Mg2Cr3AlO8 (C2/m)

The starting structure is that of Zn2Cr3FeO8 (R-3m), with Fe replaced by Al, and Zn replaced by Mg.

Method
VASP relaxed the atoms and the lattice in PBE+U, with PBE PAW potentials (O, Mg, Al, Cr_pv), a 520 eV cutoff, Gaussian smearing of 0.05 eV, U = 3.7 eV on Cr d and 5×5×5 k-points along the computed cell's own vectors. r2SCAN was run once at that geometry, with no U, from the same starting spins. Its potential for Cr has the 3p shell in the core. The spins are collinear and spin–orbit coupling is left out, so no moment has an orbital part. An atom's moment is the part within a sphere round it, so the atoms' moments needn't add up to the cell's. In a test, such moments on V to Ni lay typically 0.2 to 0.4 μB from measured ordered moments. In a test, a search of spin orders like the one below ended with antiparallel spins for three in four known antiferromagnets, and with parallel ones for seven in eight ferromagnets.

Computing times, on virtual CPUs of a shared server
Method | k-points | Work | Runs | Total CPU time
PBE+U (VASP) | 5×5×5 | 1 cell of 14 atoms, relaxed | 7 | 89 min
r2SCAN (VASP) | 5×5×5 | 1 cell of 14 atoms, fixed geometry | 1 | 24 min
A total includes any relaxation, mostly from another method's geometry, and further runs for band edges, spin states, other properties or references, whose cells and meshes can differ.

The relaxed crystal lies within 0.1 Å of the higher symmetry R-3m. In a test of crystals so near a higher symmetry, about one in twenty had stopped over 1 meV per atom short of its minimum. The PBE+U formation energy is against the pure elements, each relaxed by the same method but with no U on Cr. It includes the fitted corrections of Wang et al. (2021) that the Materials Project uses: −0.687 eV for each O and −1.999 eV for each Cr. In a test on known compounds, such values lay typically 0.05 eV per atom from measured enthalpies, and over 0.18 in one case of ten. It doesn't show whether the crystal is stable against other compounds.

Structure
The crystal is monoclinic (C2/m). Its 14-atom cell in fractional coordinates:
a, b, c = 5.929, 5.929, 5.924 Å; α, β, γ = 60.13°, 60.13°, 60.44°
O 0.7401 0.7401 0.7377
O 0.2599 0.2599 0.2623
O 0.2853 0.7306 0.7325
O 0.7306 0.2853 0.7325
O 0.7325 0.7325 0.2858
O 0.7147 0.2694 0.2675
O 0.2694 0.7147 0.2675
O 0.2675 0.2675 0.7142
Mg 0.1246 0.1246 0.1256
Mg 0.8754 0.8754 0.8744
Al 0.5 0.5 0.5
Cr 0 0.5 0.5
Cr 0.5 0 0.5
Cr 0.5 0.5 0

Spin moments in μB, in the same order of atoms:
PBE+U: −0.01 −0.01 0.00 0.00 −0.02 0.00 0.00 −0.02 0.00 0.00 0.00 2.94 2.94 −2.92
r2SCAN: 0.00 0.00 0.00 0.00 0.00 0.00 0.00 0.00 0.00 0.00 0.00 2.88 2.88 −2.85

Results
Property | Method and value
Net spin moment of the 14-atom cell | PBE+U gives 3.00 μB, r2SCAN gives 3.00 μB
Formation energy | PBE+U gives −2.819 eV/atom
Volume | PBE+U gives 10.57 Å³ per atom

In PBE+U the state given has antiparallel spins that don't cancel, and a gap at the computed k-points. Its spins started with sizes of 4 μB on Cr. The crystal was first relaxed from a start with parallel spins, and two other patterns of signs were then tried at that geometry. The lower lay 9 meV per atom of Cr below the first state, so it was relaxed in its turn and is the one given. The first had parallel spins, with a net moment of 9.00 μB for this cell. So small a difference leaves the true order open. The relaxation kept the symmetry of the atoms and their starting spins. Any distortions of under 0.02 Å were then averaged out. The crystal started in the space group R-3m and ended in C2/m. That change may belong to this one state at 0 K, and need not be seen in a sample.